Relaxed structures: B2Al3N4P

In B2Al3N4P, every Al atom was replaced by Sc, In or Sb. Each began in the structure of B2Al3N4P, and the atoms and the lattice relaxed within its symmetry.

B2Al3N4P (I-4m2), relaxed in PBEsol+D3(BJ) (VASP):
{"group": "I-4m2", "cell": {"a": 2.996, "c": 21.402}, "sites": [["Al", "2a", 0, 0, 0], ["Al", "4e", 0, 0, 0.3957], ["B", "4e", 0, 0, 0.1949], ["N", "4f", 0, 0.5, 0.1561], ["N", "4f", 0, 0.5, 0.5523], ["P", "2d", 0, 0.5, 0.75]]}

B2Al3N4P (I-4m2), relaxed in LAK (VASP):
{"group": "I-4m2", "cell": {"a": 3.032, "c": 21.529}, "sites": [["Al", "2a", 0, 0, 0], ["Al", "4e", 0, 0, 0.3965], ["B", "4e", 0, 0, 0.1953], ["N", "4f", 0, 0.5, 0.1547], ["N", "4f", 0, 0.5, 0.5519], ["P", "2d", 0, 0.5, 0.75]]}

B2Al3N4P (I-4m2), relaxed in rMS-RPBEl (VASP):
{"group": "I-4m2", "cell": {"a": 3.038, "c": 21.602}, "sites": [["Al", "2a", 0, 0, 0], ["Al", "4e", 0, 0, 0.396], ["B", "4e", 0, 0, 0.1955], ["N", "4f", 0, 0.5, 0.1555], ["N", "4f", 0, 0.5, 0.5521], ["P", "2d", 0, 0.5, 0.75]]}

B2Al3N4P (I-4m2), relaxed in LDA (SIESTA):
{"group": "I-4m2", "cell": {"a": 2.993, "c": 21.374}, "sites": [["Al", "2a", 0, 0, 0], ["Al", "4e", 0, 0, 0.3961], ["B", "4e", 0, 0, 0.1943], ["N", "4f", 0, 0.5, 0.1556], ["N", "4f", 0, 0.5, 0.5521], ["P", "2d", 0, 0.5, 0.75]]}

B2Sc3N4P (I-4m2), unstable to distortion according to a learned potential, relaxed in PBEsol (Quantum ESPRESSO):
{"group": "I-4m2", "cell": {"a": 3.171, "c": 23.468}, "sites": [["B", "4e", 0, 0, 0.2014], ["N", "4f", 0, 0.5, 0.1676], ["N", "4f", 0, 0.5, 0.556], ["P", "2d", 0, 0.5, 0.75], ["Sc", "2a", 0, 0, 0], ["Sc", "4e", 0, 0, 0.3884]]}

B2Sc3N4P (I-4m2), unstable to distortion according to a learned potential, relaxed in rMS-RPBEl (VASP):
{"group": "I-4m2", "cell": {"a": 3.221, "c": 23.798}, "sites": [["B", "4e", 0, 0, 0.2028], ["N", "4f", 0, 0.5, 0.1679], ["N", "4f", 0, 0.5, 0.5562], ["P", "2d", 0, 0.5, 0.75], ["Sc", "2a", 0, 0, 0], ["Sc", "4e", 0, 0, 0.388]]}

B2In3N4P (I-4m2), unstable to distortion according to a learned potential, relaxed in PBEsol (Quantum ESPRESSO):
{"group": "I-4m2", "cell": {"a": 3.199, "c": 24.351}, "sites": [["B", "4e", 0, 0, 0.2037], ["In", "2a", 0, 0, 0], ["In", "4e", 0, 0, 0.3868], ["N", "4f", 0, 0.5, 0.1713], ["N", "4f", 0, 0.5, 0.5566], ["P", "2d", 0, 0.5, 0.75]]}

B2In3N4P (I-4m2), unstable to distortion according to a learned potential, relaxed in rMS-RPBEl (VASP):
{"group": "I-4m2", "cell": {"a": 3.236, "c": 24.609}, "sites": [["B", "4e", 0, 0, 0.2046], ["In", "2a", 0, 0, 0], ["In", "4e", 0, 0, 0.3865], ["N", "4f", 0, 0.5, 0.1715], ["N", "4f", 0, 0.5, 0.5568], ["P", "2d", 0, 0.5, 0.75]]}

B2Sb3N4P (I-4m2), unstable to distortion according to a learned potential, relaxed in PBEsol (Quantum ESPRESSO):
{"group": "I-4m2", "cell": {"a": 3.06, "c": 28.773}, "sites": [["B", "4e", 0, 0, 0.2094], ["N", "4f", 0, 0.5, 0.1823], ["N", "4f", 0, 0.5, 0.5445], ["P", "2d", 0, 0.5, 0.75], ["Sb", "2a", 0, 0, 0], ["Sb", "4e", 0, 0, 0.3752]]}

B2Sb3N4P (I-4m2), unstable to distortion according to a learned potential, relaxed in PBEsol+D3(BJ) (VASP):
{"group": "I-4m2", "cell": {"a": 2.994, "c": 28.812}, "sites": [["B", "4e", 0, 0, 0.2077], ["N", "4f", 0, 0.5, 0.1824], ["N", "4f", 0, 0.5, 0.5454], ["P", "2d", 0, 0.5, 0.75], ["Sb", "2a", 0, 0, 0], ["Sb", "4e", 0, 0, 0.3783]]}

B2Sb3N4P (I-4m2), unstable to distortion according to a learned potential, relaxed in LAK (VASP):
{"group": "I-4m2", "cell": {"a": 3.11, "c": 29.807}, "sites": [["B", "4e", 0, 0, 0.2114], ["N", "4f", 0, 0.5, 0.1833], ["N", "4f", 0, 0.5, 0.5418], ["P", "2d", 0, 0.5, 0.75], ["Sb", "2a", 0, 0, 0], ["Sb", "4e", 0, 0, 0.3708]]}

B2Sb3N4P (I-4m2), unstable to distortion according to a learned potential, relaxed in rMS-RPBEl (VASP):
{"group": "I-4m2", "cell": {"a": 3.088, "c": 29.102}, "sites": [["B", "4e", 0, 0, 0.2102], ["N", "4f", 0, 0.5, 0.1822], ["N", "4f", 0, 0.5, 0.5443], ["P", "2d", 0, 0.5, 0.75], ["Sb", "2a", 0, 0, 0], ["Sb", "4e", 0, 0, 0.374]]}

B2Sb3N4P (I-4m2), unstable to distortion according to a learned potential, relaxed in LDA (SIESTA):
{"group": "I-4m2", "cell": {"a": 2.977, "c": 29.577}, "sites": [["B", "4e", 0, 0, 0.2068], ["N", "4f", 0, 0.5, 0.1841], ["N", "4f", 0, 0.5, 0.5452], ["P", "2d", 0, 0.5, 0.75], ["Sb", "2a", 0, 0, 0], ["Sb", "4e", 0, 0, 0.3814]]}

B2Sc3N4P (I-4m2), held on the lattice of B2Al3N4P, relaxed in r2SCAN (VASP):
{"group": "I-4m2", "cell": {"a": 3.019, "c": 21.453}, "sites": [["B", "4e", 0, 0, 0.2007], ["N", "4f", 0, 0.5, 0.1709], ["N", "4f", 0, 0.5, 0.557], ["P", "2d", 0, 0.5, 0.75], ["Sc", "2a", 0, 0, 0], ["Sc", "4e", 0, 0, 0.3862]]}

B2Sc3N4P (I-4m2), held on the lattice of B2Al3N4P, relaxed in PBEsol (Quantum ESPRESSO):
{"group": "I-4m2", "cell": {"a": 3.014, "c": 21.528}, "sites": [["B", "4e", 0, 0, 0.1996], ["N", "4f", 0, 0.5, 0.171], ["N", "4f", 0, 0.5, 0.5569], ["P", "2d", 0, 0.5, 0.75], ["Sc", "2a", 0, 0, 0], ["Sc", "4e", 0, 0, 0.3864]]}

B2Sc3N4P (I-4m2), held on the lattice of B2Al3N4P, relaxed in rMS-RPBEl (VASP):
{"group": "I-4m2", "cell": {"a": 3.038, "c": 21.601}, "sites": [["B", "4e", 0, 0, 0.2009], ["N", "4f", 0, 0.5, 0.1711], ["N", "4f", 0, 0.5, 0.557], ["P", "2d", 0, 0.5, 0.75], ["Sc", "2a", 0, 0, 0], ["Sc", "4e", 0, 0, 0.3862]]}
